Relaxed structures: LiTl

Films of LiTl with (110) faces were cut to different thicknesses. Each has the bulk's composition, and bare surfaces. The in-plane lattice was held at the bulk's, and all atoms relaxed.

LiTl (Pm-3m), relaxed in r2SCAN:
{"group": "Pm-3m", "cell": {"a": 3.453}, "sites": [["Li", "1a", 0, 0, 0], ["Tl", "1b", 0.5, 0.5, 0.5]]}

LiTl (Pm-3m), relaxed in r2SCAN+SOC:
{"group": "Pm-3m", "cell": {"a": 3.431}, "sites": [["Li", "1a", 0, 0, 0], ["Tl", "1b", 0.5, 0.5, 0.5]]}

The (110) surface of LiTl (Pm-3m), 7.2 Å film, relaxed in r2SCAN:
6
Lattice="3.4529 0 0 0 4.8831 0 0 0 17.8331" pbc="T T F"
Tl 1.726 0 6.409
Li 0 2.442 6.535
Li 0 0 8.917
Tl 1.726 2.442 8.917
Li 0 2.442 11.299
Tl 1.726 0 11.424

The (110) surface of LiTl (Pm-3m), 7.2 Å film, relaxed in PBEsol:
6
Lattice="3.4206 0 0 0 4.8375 0 0 0 17.8331" pbc="T T F"
Tl 1.71 0 6.454
Li 0 2.419 6.532
Li 0 0 8.917
Tl 1.71 2.419 8.917
Li 0 2.419 11.301
Tl 1.71 0 11.379

The (110) surface of LiTl (Pm-3m), 7.2 Å film, relaxed in r2SCAN+SOC:
6
Lattice="3.4312 0 0 0 4.8525 0 0 0 17.8331" pbc="T T F"
Tl 1.716 0 6.453
Li 0 2.426 6.525
Li 0 0 8.917
Tl 1.716 2.426 8.917
Li 0 2.426 11.308
Tl 1.716 0 11.38

The (110) surface of LiTl (Pm-3m), 12.1 Å film, relaxed in r2SCAN:
10
Lattice="3.4529 0 0 0 4.8831 0 0 0 22.6662" pbc="T T F"
Li 0 2.442 6.418
Tl 1.726 0 6.49
Tl 1.726 2.442 8.808
Li 0 0 8.995
Tl 1.726 0 11.333
Li 0 2.442 11.333
Li 0 0 13.671
Tl 1.726 2.442 13.858
Tl 1.726 0 16.176
Li 0 2.442 16.248

The (110) surface of LiTl (Pm-3m), 12.1 Å film, relaxed in PBEsol:
10
Lattice="3.4206 0 0 0 4.8375 0 0 0 22.6662" pbc="T T F"
Li 0 2.419 6.443
Tl 1.71 0 6.539
Tl 1.71 2.419 8.834
Li 0 0 9.012
Tl 1.71 0 11.333
Li 0 2.419 11.333
Li 0 0 13.654
Tl 1.71 2.419 13.832
Tl 1.71 0 16.127
Li 0 2.419 16.223

The (110) surface of LiTl (Pm-3m), 12.1 Å film, relaxed in r2SCAN+SOC:
10
Lattice="3.4312 0 0 0 4.8525 0 0 0 22.6662" pbc="T T F"
Li 0 2.426 6.422
Tl 1.716 0 6.46
Tl 1.716 2.426 8.813
Li 0 0 8.985
Tl 1.716 0 11.333
Li 0 2.426 11.333
Li 0 0 13.681
Tl 1.716 2.426 13.853
Tl 1.716 0 16.206
Li 0 2.426 16.244

The (110) surface of LiTl (Pm-3m), 16.9 Å film, relaxed in r2SCAN:
14
Lattice="3.4529 0 0 0 4.8831 0 0 0 27.4993" pbc="T T F"
Li 0 2.442 6.346
Tl 1.726 0 6.503
Tl 1.726 2.442 8.741
Li 0 0 9.035
Li 0 2.442 11.252
Tl 1.726 0 11.402
Li 0 0 13.75
Tl 1.726 2.442 13.75
Tl 1.726 0 16.097
Li 0 2.442 16.248
Li 0 0 18.465
Tl 1.726 2.442 18.758
Tl 1.726 0 20.996
Li 0 2.442 21.154

The (110) surface of LiTl (Pm-3m), 16.9 Å film, relaxed in PBEsol:
14
Lattice="3.4206 0 0 0 4.8375 0 0 0 27.4993" pbc="T T F"
Li 0 2.419 6.398
Tl 1.71 0 6.57
Tl 1.71 2.419 8.797
Li 0 0 9.07
Li 0 2.419 11.28
Tl 1.71 0 11.414
Li 0 0 13.75
Tl 1.71 2.419 13.75
Tl 1.71 0 16.085
Li 0 2.419 16.22
Li 0 0 18.43
Tl 1.71 2.419 18.702
Tl 1.71 0 20.929
Li 0 2.419 21.101

The (110) surface of LiTl (Pm-3m), 16.9 Å film, relaxed in r2SCAN+SOC:
14
Lattice="3.4312 0 0 0 4.8525 0 0 0 27.4993" pbc="T T F"
Li 0 2.426 6.312
Tl 1.716 0 6.467
Tl 1.716 2.426 8.71
Li 0 0 9.004
Li 0 2.426 11.225
Tl 1.716 0 11.382
Li 0 0 13.75
Tl 1.716 2.426 13.75
Tl 1.716 0 16.118
Li 0 2.426 16.274
Li 0 0 18.495
Tl 1.716 2.426 18.79
Tl 1.716 0 21.033
Li 0 2.426 21.187

The (110) surface of LiTl (Pm-3m), 21.7 Å film, relaxed in r2SCAN:
18
Lattice="3.4529 0 0 0 4.8831 0 0 0 32.3324" pbc="T T F"
Li 0 2.442 6.238
Tl 1.726 0 6.422
Tl 1.726 2.442 8.655
Li 0 0 8.99
Li 0 2.442 11.159
Tl 1.726 0 11.383
Tl 1.726 2.442 13.667
Li 0 0 13.798
Tl 1.726 0 16.166
Li 0 2.442 16.166
Li 0 0 18.535
Tl 1.726 2.442 18.665
Tl 1.726 0 20.95
Li 0 2.442 21.173
Li 0 0 23.343
Tl 1.726 2.442 23.678
Tl 1.726 0 25.911
Li 0 2.442 26.094

The (110) surface of LiTl (Pm-3m), 21.7 Å film, relaxed in PBEsol:
18
Lattice="3.4206 0 0 0 4.8375 0 0 0 32.3324" pbc="T T F"
Li 0 2.419 6.328
Tl 1.71 0 6.515
Tl 1.71 2.419 8.747
Li 0 0 9.044
Li 0 2.419 11.222
Tl 1.71 0 11.41
Tl 1.71 2.419 13.699
Li 0 0 13.81
Tl 1.71 0 16.166
Li 0 2.419 16.166
Li 0 0 18.522
Tl 1.71 2.419 18.634
Tl 1.71 0 20.922
Li 0 2.419 21.11
Li 0 0 23.288
Tl 1.71 2.419 23.585
Tl 1.71 0 25.818
Li 0 2.419 26.004

The (110) surface of LiTl (Pm-3m), 21.7 Å film, relaxed in r2SCAN+SOC:
18
Lattice="3.4312 0 0 0 4.8525 0 0 0 32.3324" pbc="T T F"
Li 0 2.426 6.232
Tl 1.716 0 6.408
Tl 1.716 2.426 8.64
Li 0 0 8.978
Li 0 2.426 11.142
Tl 1.716 0 11.377
Tl 1.716 2.426 13.665
Li 0 0 13.783
Tl 1.716 0 16.166
Li 0 2.426 16.166
Li 0 0 18.549
Tl 1.716 2.426 18.667
Tl 1.716 0 20.955
Li 0 2.426 21.19
Li 0 0 23.354
Tl 1.716 2.426 23.693
Tl 1.716 0 25.925
Li 0 2.426 26.1
